Relaxed structures: InGaSSe

Biaxial strain was applied to InGaSSe in the (0001) plane. Positive strain is tensile. Indices refer to the conventional cell of the ordered crystal (P3m1). The atoms and the rest of the lattice relaxed, so that the only stress is the imposed one.

InGaSSe (P3m1), relaxed in r2SCAN+D3(BJ) (VASP):
{"group": "P3m1", "cell": {"a": 3.799, "c": 8.098}, "sites": [["Ga", "1b", "1/3", "2/3", 0.3118], ["In", "1b", "1/3", "2/3", 0.9894], ["S", "1a", 0, 0, 0.4319], ["Se", "1c", "2/3", "1/3", 0.8182]]}

InGaSSe (P3m1), relaxed in LDA (VASP):
{"group": "P3m1", "cell": {"a": 3.761, "c": 7.842}, "sites": [["Ga", "1b", "1/3", "2/3", 0.3153], ["In", "1b", "1/3", "2/3", 0.9865], ["S", "1a", 0, 0, 0.4404], ["Se", "1c", "2/3", "1/3", 0.8091]]}

InGaSSe (P3m1), -1.5% biaxial strain in the (0001) plane, relaxed in r2SCAN+D3(BJ) (VASP):
{"group": "P3m1", "cell": {"a": 3.742, "c": 8.211}, "sites": [["Ga", "1b", "1/3", "2/3", 0.3095], ["In", "1b", "1/3", "2/3", 0.9917], ["S", "1a", 0, 0, 0.4313], ["Se", "1c", "2/3", "1/3", 0.8188]]}

InGaSSe (P3m1), -1.5% biaxial strain in the (0001) plane, relaxed in rev-vdW-DF2 (Quantum ESPRESSO):
{"group": "P3m1", "cell": {"a": 3.779, "c": 8.147}, "sites": [["Ga", "1b", "1/3", "2/3", 0.3115], ["In", "1b", "1/3", "2/3", 0.9893], ["S", "1a", 0, 0, 0.4369], ["Se", "1c", "2/3", "1/3", 0.8136]]}

InGaSSe (P3m1), -1.5% biaxial strain in the (0001) plane, relaxed in LDA (VASP):
{"group": "P3m1", "cell": {"a": 3.704, "c": 7.963}, "sites": [["Ga", "1b", "1/3", "2/3", 0.3128], ["In", "1b", "1/3", "2/3", 0.989], ["S", "1a", 0, 0, 0.4393], ["Se", "1c", "2/3", "1/3", 0.8102]]}

InGaSSe (P3m1), -0.75% biaxial strain in the (0001) plane, relaxed in r2SCAN+D3(BJ) (VASP):
{"group": "P3m1", "cell": {"a": 3.771, "c": 8.146}, "sites": [["Ga", "1b", "1/3", "2/3", 0.3109], ["In", "1b", "1/3", "2/3", 0.9904], ["S", "1a", 0, 0, 0.4319], ["Se", "1c", "2/3", "1/3", 0.8182]]}

InGaSSe (P3m1), -0.75% biaxial strain in the (0001) plane, relaxed in rev-vdW-DF2 (Quantum ESPRESSO):
{"group": "P3m1", "cell": {"a": 3.807, "c": 8.095}, "sites": [["Ga", "1b", "1/3", "2/3", 0.3125], ["In", "1b", "1/3", "2/3", 0.9882], ["S", "1a", 0, 0, 0.4372], ["Se", "1c", "2/3", "1/3", 0.8135]]}

InGaSSe (P3m1), -0.75% biaxial strain in the (0001) plane, relaxed in LDA (VASP):
{"group": "P3m1", "cell": {"a": 3.733, "c": 7.904}, "sites": [["Ga", "1b", "1/3", "2/3", 0.314], ["In", "1b", "1/3", "2/3", 0.9878], ["S", "1a", 0, 0, 0.4398], ["Se", "1c", "2/3", "1/3", 0.8097]]}

InGaSSe (P3m1), +0.75% biaxial strain in the (0001) plane, relaxed in r2SCAN+D3(BJ) (VASP):
{"group": "P3m1", "cell": {"a": 3.828, "c": 8.057}, "sites": [["Ga", "1b", "1/3", "2/3", 0.3126], ["In", "1b", "1/3", "2/3", 0.9885], ["S", "1a", 0, 0, 0.4317], ["Se", "1c", "2/3", "1/3", 0.8185]]}

InGaSSe (P3m1), +0.75% biaxial strain in the (0001) plane, relaxed in rev-vdW-DF2 (Quantum ESPRESSO):
{"group": "P3m1", "cell": {"a": 3.865, "c": 7.98}, "sites": [["Ga", "1b", "1/3", "2/3", 0.3149], ["In", "1b", "1/3", "2/3", 0.9857], ["S", "1a", 0, 0, 0.4379], ["Se", "1c", "2/3", "1/3", 0.8127]]}

InGaSSe (P3m1), +0.75% biaxial strain in the (0001) plane, relaxed in LDA (VASP):
{"group": "P3m1", "cell": {"a": 3.789, "c": 7.776}, "sites": [["Ga", "1b", "1/3", "2/3", 0.3168], ["In", "1b", "1/3", "2/3", 0.9851], ["S", "1a", 0, 0, 0.4411], ["Se", "1c", "2/3", "1/3", 0.8084]]}

InGaSSe (P3m1), +1.5% biaxial strain in the (0001) plane, relaxed in r2SCAN+D3(BJ) (VASP):
{"group": "P3m1", "cell": {"a": 3.856, "c": 8.019}, "sites": [["Ga", "1b", "1/3", "2/3", 0.3132], ["In", "1b", "1/3", "2/3", 0.9877], ["S", "1a", 0, 0, 0.4314], ["Se", "1c", "2/3", "1/3", 0.819]]}

InGaSSe (P3m1), +1.5% biaxial strain in the (0001) plane, relaxed in rev-vdW-DF2 (Quantum ESPRESSO):
{"group": "P3m1", "cell": {"a": 3.894, "c": 7.924}, "sites": [["Ga", "1b", "1/3", "2/3", 0.3161], ["In", "1b", "1/3", "2/3", 0.9845], ["S", "1a", 0, 0, 0.4381], ["Se", "1c", "2/3", "1/3", 0.8125]]}

InGaSSe (P3m1), +1.5% biaxial strain in the (0001) plane, relaxed in LDA (VASP):
{"group": "P3m1", "cell": {"a": 3.817, "c": 7.708}, "sites": [["Ga", "1b", "1/3", "2/3", 0.3183], ["In", "1b", "1/3", "2/3", 0.9836], ["S", "1a", 0, 0, 0.4418], ["Se", "1c", "2/3", "1/3", 0.8076]]}

InGaSSe (P3m1), +1.5% biaxial strain in the (0001) plane, other dimensions held, relaxed in r2SCAN+D3(BJ) (VASP):
{"group": "P3m1", "cell": {"a": 3.856, "c": 8.1}, "sites": [["Ga", "1b", "1/3", "2/3", 0.3118], ["In", "1b", "1/3", "2/3", 0.9889], ["S", "1a", 0, 0, 0.4291], ["Se", "1c", "2/3", "1/3", 0.8216]]}

InGaSSe (P3m1), +1.5% biaxial strain in the (0001) plane, other dimensions held, relaxed in rev-vdW-DF2 (Quantum ESPRESSO):
{"group": "P3m1", "cell": {"a": 3.894, "c": 8.039}, "sites": [["Ga", "1b", "1/3", "2/3", 0.314], ["In", "1b", "1/3", "2/3", 0.9863], ["S", "1a", 0, 0, 0.4347], ["Se", "1c", "2/3", "1/3", 0.8162]]}

InGaSSe (P3m1), +1.5% biaxial strain in the (0001) plane, other dimensions held, relaxed in LDA (VASP):
{"group": "P3m1", "cell": {"a": 3.817, "c": 7.84}, "sites": [["Ga", "1b", "1/3", "2/3", 0.3155], ["In", "1b", "1/3", "2/3", 0.9858], ["S", "1a", 0, 0, 0.4376], ["Se", "1c", "2/3", "1/3", 0.8124]]}
